Trigonal CoAgTi from first principles

CoAgTi was modelled from CoAgAl (P3m1; itself made from Al by substitution) by replacing Al by Ti.

VASP relaxed the cell in PBE, with PBE PAW potentials (Ti_sv, Co, Ag), a 450 eV cutoff, Gaussian smearing of 0.1 eV. A copy was also relaxed with the machine-learned potential PET-OMat-S.

Computing times, on virtual CPUs of a shared server
Method | k-points | One run
PBE (VASP) | 15×15×6 | 46 s on 1 CPU
r2SCAN (VASP) | 15×15×6 | 6.1 min on 1 CPU
PET-OMat-S | n/a | under 1 s on 1 CPU
One run is the wall time to compute the 3-atom cell from scratch, at fixed geometry with those k-points, plus any analysis of its bands, orbitals and charges, which differs between methods.

A machine-learned potential finds that this structure, once disturbed, distorts and gains at least 195 meV per atom. The density of states is a broadened average over interpolated bands, and can be 20% or more from the value at the Fermi level itself. The properties listed below are for a state with no moment on Co. The Fermi velocity is from interpolated bands, which at times puts it 10 to 20% too low.

Trigonal, P3m1 (No. 156), with a = 2.969 Å, c = 6.135 Å
Ti 1a (0, 0, 0.955)
Co 1b (1/3, 2/3, 0.703)
Ag 1c (2/3, 1/3, 0.342)

Property | PBE | PET-OMat-S
Formation energy (eV/atom) | 0.108 | 0.104
Volume per atom (Å³) | 15.61 | 15.62
Density of states at E_F (states/eV per atom) | 0.82 | n/a
Mean Fermi velocity (10⁵ m/s) | 3.2 | n/a

It has no band gap in PBE, and the states at the Fermi level are mainly Co d and Ti d. The force field EAM has no result, as it relaxes the crystal to another structure.

At 0 K, PET-OMat-S finds almost no stiffness against one strain. In PBE it is unstable against its elements.